Magnetic moments of Pb2FeTa6O18 (Cm)

The starting structure is that of PbNb2O6 (R3m), with the Pb on one of its sites replaced by Fe, and Nb replaced by Ta.

Method
VASP relaxed the atoms and the lattice in PBE+U, with PBE PAW potentials (O, Fe_pv, Ta_pv, Pb_d), a 520 eV cutoff, Gaussian smearing of 0.05 eV, U = 5.3 eV on Fe d and 3×3×3 k-points along the computed cell's own vectors. r2SCAN was run once at that geometry, with no U, from the same starting spins. The spins are collinear and spin–orbit coupling is left out, so no moment has an orbital part. An atom's moment is the part within a sphere round it, so the atoms' moments needn't add up to the cell's. In a test, such moments on V to Ni lay typically 0.2 to 0.4 μB from measured ordered moments.

Computing times, on virtual CPUs of a shared Intel Xeon server
Method | k-points | Work | Runs | Total CPU time
PBE+U (VASP) | 3×3×3 | 1 cell of 27 atoms, relaxed | 17 | 17 h
r2SCAN (VASP) | 3×3×3 | 1 cell of 27 atoms, fixed geometry | 1 | 84 min
A total includes any relaxation, mostly from another method's geometry, and further runs for band edges, spin states, other properties or references, whose cells and meshes can differ.

The PBE+U formation energy is against the pure elements, each relaxed by the same method but with no U on Fe. It includes the fitted corrections of Wang et al. (2021) that the Materials Project uses: −0.687 eV for each O and −2.256 eV for each Fe. In a test on known compounds, such values lay typically 0.05 eV per atom from measured enthalpies, and over 0.18 in one case of ten. It doesn't show whether the crystal is stable against other compounds.

Structure
The crystal is monoclinic, Cm (No. 8), with a = 9.889 Å, b = 10.724 Å, c = 7.271 Å, β = 97.1°. These and the sites are of the conventional cell, and the computed one has 27 atoms.

Element | Site | Position | Spin moment in PBE+U (μB) | Spin moment in r2SCAN (μB)
O | 2a | 0.0539, 0, 0.5063 | 0.00 | 0.00
O | 4b | 0.2797, 0.2259, 0.0532 | 0.00 | 0.00
O | 4b | 0.0317, 0.3598, 0.9686 | 0.00 | 0.00
O | 4b | 0.3223, 0.3512, 0.3891 | 0.00 | 0.00
O | 4b | 0.1805, 0.2118, 0.6718 | 0.00 | 0.00
O | 4b | 0.4481, 0.1367, 0.5837 | 0.02 | 0.06
O | 2a | 0.5861, 0, 0.3132 | 0.02 | 0.04
O | 2a | 0.7683, 0, 0.0691 | 0.00 | 0.00
O | 4b | 0.4205, 0.3488, 0.7687 | 0.00 | 0.00
O | 2a | 0.3032, 0, 0.8421 | 0.00 | 0.00
O | 4b | 0.0737, 0.2300, 0.3024 | 0.00 | 0.00
Fe | 2a | 0.5954, 0, 0.6058 | 3.74 | 3.61
Ta | 4b | 0.1745, 0.3488, 0.1711 | 0.00 | 0.00
Ta | 4b | 0.4990, 0.3274, 0.5226 | 0.00 | 0.00
Ta | 4b | 0.3469, 0.1760, 0.8251 | 0.00 | 0.00
Pb | 2a | 0.9875, 0, 0.9888 | 0.00 | 0.00
Pb | 2a | 0.3468, 0, 0.3378 | 0.00 | −0.01

Results
Net spin moment of the 27-atom cell: PBE+U gives 4.00 μB, r2SCAN gives 4.00 μB
Formation energy: PBE+U gives −2.937 eV/atom
Volume: PBE+U gives 14.17 Å³ per atom

In PBE+U the state given has parallel spins, and a gap at the computed k-points. Its spins started with sizes of 5 μB on Fe. The crystal was relaxed from a start with parallel spins. No other order was tried, so the true one is left open. While the symmetry was kept, the lowest of these states had partly filled d levels and no gap. So it was relaxed again with no symmetry, which lets the d orbitals fill otherwise. That lowered it by 44 meV per atom, and gave the structure and values here. The orders weren't compared again. Any distortions of under 0.02 Å were then averaged out. The crystal started in the space group R3m and ended in Cm. That change may belong to this one state at 0 K, and need not be seen in a sample.